Crystal record: LaLuZrGa2 (I-4m2)

LaLuZrGa2 was derived from LaSc2Ga2 (I4/mmm) by replacing Sc by Lu, then replacing 50% of the Lu by Zr in an ordered pattern.

Our DFT code relaxed the cell in r2SCAN, with our DFT code's soft PAW datasets, plane waves to 500 eV, Gaussian smearing of 0.1 eV. A copy was also relaxed with the hybrid HSE06 (our DFT code), PBEsol (our DFT code) and the machine-learned potential PET-OMat-S.

Computing times, on virtual CPUs of a shared AMD EPYC server
Method | k-points | One run
r2SCAN (our DFT code) | 9×9×9 | 68 s on 1 CPU
PBEsol (our DFT code) | 9×9×9 | 63 s on 1 CPU
r2SCAN+SOC (our DFT code) | 9×9×9 | 3.1 min on 1 CPU
r2SCAN-L (VASP) | 9×9×9 | not given
HSE06 (our DFT code) | 7×7×7 | 2.1 min on 6 CPUs
PET-OMat-S | n/a | under 1 s on 1 CPU
One run is the wall time to compute the 5-atom cell from scratch, at fixed geometry with those k-points, plus any analysis of its bands, orbitals and charges, which differs between methods.

HSE06 tends to make a metal's bands too wide and its moments too large, so a GGA is often nearer to measurement. The density of states is a broadened average over interpolated bands, and can be 20% or more from the value at the Fermi level itself.

Property | r2SCAN | HSE06 | PBEsol | PET-OMat-S
Formation energy (eV/atom) | −0.476 | −0.452 | −0.410 | −0.390
Volume per atom (Å³) | 24.88 | 25.18 | 23.94 | 25.04
Bulk modulus (GPa) | n/a | 68 | 72 | 59
Density of states at E_F (states/eV per atom) | 0.99 | 0.85 | 1.02 | n/a
Shear modulus (GPa) | n/a | 38 | 35 | 27
Debye temperature from elasticity (K) | n/a | 261 | 247 | 221
Highest phonon at Γ (cm⁻¹) | 207 | 208 | 218 | 204

It has no band gap in r2SCAN, and the states at the Fermi level are mainly Zr d and Lu d. It has none in HSE06 either.

At 0 K, r2SCAN finds no imaginary vibration at the zone centre.

The crystal is tetragonal (I-4m2). Its primitive cell in extended XYZ format, in Å:
5
Lattice="-2.2372 2.2372 6.2146 2.2372 2.2372 6.2146 0 4.4744 0" pbc="T T T"
Zr 0 2.237 3.107
Lu 0 6.712 9.322
Ga 0 4.474 4.957
Ga 0 4.474 7.472
La 0 0 0